Relaxed structures: Zr8C3N2

One point defect at a time was put into Zr8C3N2: C vacancy (site 1 of 2); C interstitial; O interstitial. The perfect cell has 26 atoms. Its lattice was held, and the atoms relaxed.

A neutral C vacancy (site 1 of 2) in Zr8C3N2 (C2/m), 26-atom cell, relaxed in r2SCAN:
{"group": "C2/m", "cell": {"a": 13.156, "b": 6.596, "c": 11.43, "beta": 124.79}, "sites": [["C", "2d", 0, 0.5, 0.5], ["C", "8j", 0.2479, 0.2504, 0.2491], ["N", "4i", 0.2482, 0.5, 0.9991], ["N", "4i", 0.2494, 0, 0.4992], ["Zr", "4i", 0.1291, 0, 0.256], ["Zr", "4i", 0.1312, 0.5, 0.7498], ["Zr", "4i", 0.1339, 0.5, 0.2575], ["Zr", "4i", 0.135, 0, 0.7595], ["Zr", "8j", 0.1327, 0.2583, 0.5088], ["Zr", "8j", 0.1345, 0.2489, 0.0049]]}

A neutral C vacancy (site 1 of 2) in Zr8C3N2 (C2/m), 26-atom cell, relaxed in PBEsol:
{"group": "C2/m", "cell": {"a": 13.039, "b": 6.54, "c": 11.327, "beta": 124.87}, "sites": [["C", "2d", 0, 0.5, 0.5], ["C", "8j", 0.2478, 0.2503, 0.2488], ["N", "4i", 0.2488, 0.5, 0.9998], ["N", "4i", 0.2492, 0, 0.4989], ["Zr", "4i", 0.1291, 0, 0.2556], ["Zr", "4i", 0.1311, 0.5, 0.75], ["Zr", "4i", 0.1329, 0.5, 0.2572], ["Zr", "4i", 0.1343, 0, 0.7583], ["Zr", "8j", 0.1325, 0.2579, 0.5082], ["Zr", "8j", 0.1338, 0.2493, 0.0043]]}

A neutral C interstitial in Zr8C3N2 (C2/m), 26-atom cell, relaxed in r2SCAN:
{"group": "C2/m", "cell": {"a": 13.156, "b": 6.596, "c": 11.43, "beta": 124.79}, "sites": [["C", "2a", 0, 0, 0], ["C", "2c", 0, 0, 0.5], ["C", "2d", 0, 0.5, 0.5], ["C", "8j", 0.2492, 0.2508, 0.2502], ["N", "4i", 0.249, 0.5, 0.498], ["N", "4i", 0.2499, 0.5, 0.999], ["Zr", "4i", 0.1297, 0, 0.25], ["Zr", "4i", 0.1299, 0.5, 0.7505], ["Zr", "4i", 0.1317, 0, 0.7503], ["Zr", "4i", 0.1339, 0.5, 0.2604], ["Zr", "8j", 0.1278, 0.2498, 0.5076], ["Zr", "8j", 0.1325, 0.2419, 0.0068]]}

A neutral C interstitial in Zr8C3N2 (C2/m), 26-atom cell, relaxed in PBEsol:
{"group": "C2/m", "cell": {"a": 13.039, "b": 6.54, "c": 11.327, "beta": 124.87}, "sites": [["C", "2a", 0, 0, 0], ["C", "2c", 0, 0, 0.5], ["C", "2d", 0, 0.5, 0.5], ["C", "8j", 0.2491, 0.2508, 0.2501], ["N", "4i", 0.2492, 0.5, 0.4981], ["N", "4i", 0.2494, 0.5, 0.9987], ["Zr", "4i", 0.1296, 0, 0.2503], ["Zr", "4i", 0.1298, 0.5, 0.7502], ["Zr", "4i", 0.1314, 0, 0.7504], ["Zr", "4i", 0.1332, 0.5, 0.2596], ["Zr", "8j", 0.128, 0.2498, 0.5071], ["Zr", "8j", 0.1324, 0.2422, 0.0065]]}

A neutral O interstitial in Zr8C3N2 (C2/m), 26-atom cell, relaxed in r2SCAN:
{"group": "C2/m", "cell": {"a": 13.156, "b": 6.596, "c": 11.43, "beta": 124.79}, "sites": [["C", "2a", 0, 0, 0], ["C", "2d", 0, 0.5, 0.5], ["C", "8j", 0.2498, 0.2483, 0.7492], ["N", "4i", 0.249, 0, 0.9989], ["N", "4i", 0.2497, 0, 0.5002], ["O", "2c", 0, 0, 0.5], ["Zr", "4i", 0.1291, 0.5, 0.7507], ["Zr", "4i", 0.1298, 0, 0.2501], ["Zr", "4i", 0.1328, 0, 0.7525], ["Zr", "4i", 0.134, 0.5, 0.2602], ["Zr", "8j", 0.1304, 0.255, 0.5081], ["Zr", "8j", 0.1328, 0.2419, 0.0073]]}

A neutral O interstitial in Zr8C3N2 (C2/m), 26-atom cell, relaxed in PBEsol:
{"group": "C2/m", "cell": {"a": 13.039, "b": 6.54, "c": 11.327, "beta": 124.87}, "sites": [["C", "2a", 0, 0, 0], ["C", "2d", 0, 0.5, 0.5], ["C", "8j", 0.25, 0.2515, 0.2505], ["N", "4i", 0.2496, 0, 0.9993], ["N", "4i", 0.2498, 0, 0.5003], ["O", "2c", 0, 0, 0.5], ["Zr", "4i", 0.1291, 0.5, 0.7506], ["Zr", "4i", 0.1297, 0, 0.2502], ["Zr", "4i", 0.1323, 0, 0.7522], ["Zr", "4i", 0.1334, 0.5, 0.2594], ["Zr", "8j", 0.1302, 0.2543, 0.5077], ["Zr", "8j", 0.1327, 0.2422, 0.0069]]}
